Computed properties of Pt10NiPd (P2/m)

This crystal was derived from Pt5Ni (Amm2) by replacing 50% of the Ni by Pd in an ordered pattern, then rearranging the Pd and Ni atoms into a pattern of space group Pm.

The geometry is from r2SCAN (our DFT code, 500 eV cutoff) under symmetry constraints. Single-point runs followed with PBEsol+SOC (VASP). Values from the hybrid HSE06 (our DFT code) and PBEsol (our DFT code) follow a separate relaxation.

Computing times, on virtual CPUs of a shared AMD EPYC server
Method | k-points | One run
r2SCAN (our DFT code) | 6×7×5 | 2 min on 4 CPUs
r2SCAN (VASP) | 6×7×5 | not given
PBEsol (our DFT code) | 6×7×5 | 99 s on 2 CPUs
PBEsol+SOC (VASP) | 6×7×5 | not given
r2SCAN+rVV10 (our DFT code) | 6×7×5 | 2.8 min on 2 CPUs
mBEEF (VASP) | 6×7×5 | not given
HSE06 (our DFT code) | 6×7×5 | 3.6 min on 16 CPUs
PBEsol+DMFT (w2dynamics) | 8×6×6 | not given
One run is the wall time to compute the 12-atom cell from scratch, at fixed geometry with those k-points, plus any analysis of its bands, orbitals and charges, which differs between methods. DMFT's k-points and times are for primitive cells, which can have fewer atoms, and one run covers its bands and all the iterations of its loop.

r2SCAN tends to overstate a metal's moments. HSE06 tends to make a metal's bands too wide and its moments too large, so a GGA is often nearer to measurement. The density of states is a broadened average over interpolated bands, and can be 20% or more from the value at the Fermi level itself. The spins were started parallel, and another order may lie lower.

The crystal is monoclinic, P2/m (No. 10), with a = 5.404 Å, b = 4.739 Å, c = 7.242 Å, β = 100.8°. Its sites are Pd 1a (0, 0, 0); Ni 1d (1/2, 0, 0); Pt 2m (0.332, 0, 0.330), 2m (0.174, 0, 0.677), 2n (0.081, 1/2, 0.331), 2n (0.582, 1/2, 0.331), 2n (0.254, 1/2, 0.001).

At 0 K, the machine-learned potential PET-OMat-S finds almost no stiffness against one strain.

Method | Formation energy (eV/atom) | Spin moment per atom (μB) | Volume per atom (Å³) | Density of states within 0.4 eV of E_F (states/eV per atom)
r2SCAN | −0.004 | 0.16 | 15.18 | 1.00
HSE06 | n/a | 0.38 | n/a | 0.67
PBEsol | 0.021 | 0.05 | 14.84 | 1.17
PBEsol+SOC | n/a | 0.06 | n/a | 1.22

It has no band gap in r2SCAN, and the states at the Fermi level are mainly Pt d. It has none in HSE06 either. In VASP, r2SCAN gives a spin moment per atom of 0.00 μB and a density of states within 0.4 eV of E_F of 1.16 states/eV per atom. Dynamical mean-field theory (PBEsol+DMFT in w2dynamics; U = 8.5 eV and J = 0.93 eV on Ni d; U = 5.1 eV and J = 0.7 eV on Pd d) describes the paramagnet at 600 K. Such results depend on U and J. The paramagnet is a Fermi liquid. It has a mass enhancement of 1.2 and no large unscreened d moment.